Crystal record: GaSbSTe2 (R3m)

GaSbSTe2 was modelled from BiSbSTe2 (R3m; itself made from Sb2Te3 by substitution) by replacing Bi by Ga.

How was it computed?
PBE+D3(BJ): plane-wave DFT (GPAW), gave the structure

Computing times, on virtual CPUs of a shared server
Method | k-points | One run
PBE+D3(BJ) (GPAW) | 10×10×10 | 3.1 min on 8 CPUs
One run is the wall time to compute the 5-atom cell from scratch, at fixed geometry with those k-points, plus any analysis of its bands, orbitals and charges, which differs between methods.

A machine-learned potential finds that this structure, once disturbed, distorts and gains at least 62 meV per atom. The formation energy's elemental references include the S8 molecule.

Where are the atoms?
The crystal is trigonal, R3m (No. 160, hexagonal axes), with a = 4.002 Å, c = 28.077 Å. Its sites are S 3a (0, 0, 0.0051); Sb 3a (0, 0, 0.6118); Te 3a (0, 0, 0.7763), 3a (0, 0, 0.2142); Ga 3a (0, 0, 0.3927). Ga has 3 S at 2.77 and 3 Te at 2.71 Å; Sb has 3 S at 2.86 and 3 Te at 2.93 Å.

What does the calculation predict?
Formation energy (eV/atom): PBE+D3(BJ) gives −0.245
Volume per atom (Å³): PBE+D3(BJ) gives 25.96